Relaxed structures: PtInF6

Sheets with different numbers of (010) layers were taken from layered PtInF6, stacked as in the bulk. Indices refer to the conventional cell of the ordered crystal (C2/m). Each sheet stands free in vacuum, and its atoms and in-plane lattice relaxed.

PtInF6 (C2/m), relaxed in optB88-vdW (SIESTA):
{"group": "C2/m", "cell": {"a": 5.419, "b": 8.18, "c": 5.313, "beta": 103.85}, "sites": [["F", "4i", 0.216, 0.5, 0.2299], ["F", "8j", 0.2128, 0.1605, 0.2465], ["In", "2d", 0, 0.5, 0.5], ["Pt", "2a", 0, 0, 0]]}

A sheet of PtInF6 (C2/m), 1 layer, unstable to distortion according to a learned potential, relaxed in r2SCAN+D3(BJ) (our DFT code):
8
Lattice="5.3171 -0.0402 0 -1.3567 5.1412 0 0 0 15.6242" pbc="T T F"
F 0.927 1.194 6.522
F 3.034 3.907 6.522
Pt 0 0 7.812
F 3.577 1.311 7.812
In 1.98 2.551 7.812
F 0.383 3.79 7.812
F 0.927 1.194 9.103
F 3.034 3.907 9.103

A sheet of PtInF6 (C2/m), 1 layer, unstable to distortion according to a learned potential, relaxed in rVV10 (our DFT code):
8
Lattice="5.3991 -0.0247 0 -1.362 5.2246 0 0 0 15.6242" pbc="T T F"
F 0.94 1.21 6.495
F 3.097 3.99 6.495
Pt 0 0 7.812
F 3.643 1.338 7.812
In 2.019 2.6 7.812
F 0.394 3.861 7.812
F 0.94 1.21 9.129
F 3.097 3.99 9.129

A sheet of PtInF6 (C2/m), 1 layer, unstable to distortion according to a learned potential, relaxed in r2SCAN+rVV10 (our DFT code):
8
Lattice="5.3084 -0.0434 0 -1.3577 5.132 0 0 0 15.6242" pbc="T T F"
F 0.925 1.191 6.52
F 3.026 3.897 6.52
Pt 0 0 7.812
F 3.571 1.305 7.812
In 1.975 2.544 7.812
F 0.379 3.783 7.812
F 0.925 1.191 9.104
F 3.026 3.897 9.104

A sheet of PtInF6 (C2/m), 1 layer, unstable to distortion according to a learned potential, relaxed in optB88-vdW (SIESTA):
8
Lattice="5.3754 -0.0177 0 -1.3494 5.2033 0 0 0 15.6242" pbc="T T F"
F 0.928 1.195 6.491
F 3.098 3.991 6.491
Pt 0 0 7.812
F 3.642 1.328 7.812
In 2.013 2.593 7.812
F 0.384 3.858 7.812
F 0.928 1.195 9.134
F 3.098 3.991 9.134

A sheet of PtInF6 (C2/m), 2 layers, relaxed in r2SCAN+D3(BJ) (our DFT code):
16
Lattice="5.309 -0.0243 0 -1.3392 5.1441 0 0 0 19.7527" pbc="T T F"
F 0.949 1.171 6.559
F 3.021 3.949 6.559
Pt 0 0 7.845
F 3.599 1.352 7.755
In 1.985 2.56 7.841
F 0.371 3.768 7.755
F 0.974 1.168 9.134
F 2.996 3.951 9.134
F 3.665 1.379 10.618
F 0.304 3.741 10.618
In 2.655 -0.012 11.912
Pt -0.67 2.572 11.908
F 1.04 1.196 11.997
F 2.93 3.924 11.997
F 3.69 1.377 13.194
F 0.28 3.743 13.194

A sheet of PtInF6 (C2/m), 2 layers, relaxed in rVV10 (our DFT code):
16
Lattice="5.382 -0.0092 0 -1.3425 5.2351 0 0 0 19.7527" pbc="T T F"
F 0.969 1.183 6.531
F 3.07 4.042 6.531
F 3.67 1.395 7.742
F 0.369 3.831 7.742
Pt 0 0 7.842
In 2.02 2.613 7.843
F 0.995 1.178 9.16
F 3.044 4.048 9.16
F 3.715 1.431 10.593
F 0.324 3.795 10.593
In 2.691 -0.005 11.91
Pt -0.671 2.618 11.911
F 1.041 1.213 12.011
F 2.999 4.013 12.011
F 3.742 1.425 13.221
F 0.298 3.801 13.221

A sheet of PtInF6 (C2/m), 2 layers, relaxed in r2SCAN+rVV10 (our DFT code):
16
Lattice="5.2991 -0.0244 0 -1.3368 5.1348 0 0 0 19.7527" pbc="T T F"
F 0.952 1.164 6.597
F 3.01 3.946 6.597
F 3.598 1.355 7.774
F 0.364 3.756 7.774
Pt 0 0 7.884
In 1.981 2.555 7.878
F 0.98 1.162 9.175
F 2.982 3.948 9.175
F 3.651 1.381 10.578
F 0.311 3.73 10.578
In 2.65 -0.012 11.874
Pt -0.668 2.567 11.869
F 1.033 1.188 11.978
F 2.929 3.922 11.978
F 3.679 1.379 13.156
F 0.284 3.732 13.156

A sheet of PtInF6 (C2/m), 2 layers, relaxed in optB88-vdW (SIESTA):
16
Lattice="5.34 -0.003 0 -1.3259 5.2362 0 0 0 19.7527" pbc="T T F"
F 0.975 1.155 6.569
F 3.039 4.078 6.569
F 3.681 1.425 7.752
F 0.333 3.808 7.752
Pt 0 0 7.88
In 2.007 2.617 7.883
F 1.003 1.15 9.202
F 3.011 4.084 9.202
F 3.674 1.465 10.55
F 0.34 3.768 10.55
In 2.67 -0.002 11.869
Pt -0.663 2.618 11.872
F 0.996 1.19 12
F 3.018 4.043 12
F 3.702 1.46 13.184
F 0.312 3.774 13.184
